Relaxed structures: ZrGeSb

Films of ZrGeSb with (100) faces were cut to different thicknesses. Each has the bulk's composition, and bare surfaces. Indices refer to the conventional cell of the ordered crystal (P4/nmm). The in-plane lattice was held at the bulk's, and all atoms relaxed.

The (100) surface of ZrGeSb (P4/nmm), 3.8 Å film, relaxed in PBEsol (VASP):
6
Lattice="3.7859 0 0 0 8.6125 0 0 0 14.8908" pbc="T T F"
Sb 1.893 3.589 6.409
Ge 0 8.518 6.548
Zr 1.893 6.504 6.834
Zr 0 2.109 8.056
Ge 1.893 0.095 8.343
Sb 0 5.024 8.481

The (100) surface of ZrGeSb (P4/nmm), 5.7 Å film, relaxed in PBEsol (VASP):
9
Lattice="3.7859 0 0 0 8.6125 0 0 0 16.7815" pbc="T T F"
Sb 1.893 3.508 6.469
Zr 1.893 6.478 6.538
Ge 0 8.47 6.54
Zr 0 2.138 8.391
Sb 0 5.239 8.391
Ge 1.893 8.581 8.391
Zr 1.893 6.478 10.243
Ge 0 8.47 10.241
Sb 1.893 3.508 10.312

The (100) surface of ZrGeSb (P4/nmm), 7.6 Å film, relaxed in PBEsol (VASP):
12
Lattice="3.7859 0 0 0 8.6125 0 0 0 18.6723" pbc="T T F"
Sb 1.893 3.588 6.457
Zr 1.893 6.547 6.586
Ge 0 8.592 6.555
Ge 1.893 0.004 8.343
Zr 0 2.173 8.318
Sb 0 5.258 8.343
Sb 1.893 3.354 10.329
Ge 0 8.609 10.329
Zr 1.893 6.44 10.355
Ge 1.893 0.021 12.117
Zr 0 2.066 12.086
Sb 0 5.025 12.215

The (100) surface of ZrGeSb (P4/nmm), 9.5 Å film, relaxed in PBEsol (VASP):
15
Lattice="3.7859 0 0 0 8.6125 0 0 0 20.563" pbc="T T F"
Sb 1.893 3.55 6.456
Ge 0 8.536 6.545
Zr 1.893 6.501 6.565
Zr 0 2.13 8.347
Sb 0 5.214 8.337
Ge 1.893 8.584 8.361
Sb 1.893 3.289 10.282
Zr 1.893 6.422 10.282
Ge 0 8.58 10.282
Zr 0 2.13 12.216
Sb 0 5.214 12.226
Ge 1.893 8.584 12.202
Zr 1.893 6.501 13.998
Ge 0 8.536 14.018
Sb 1.893 3.55 14.108
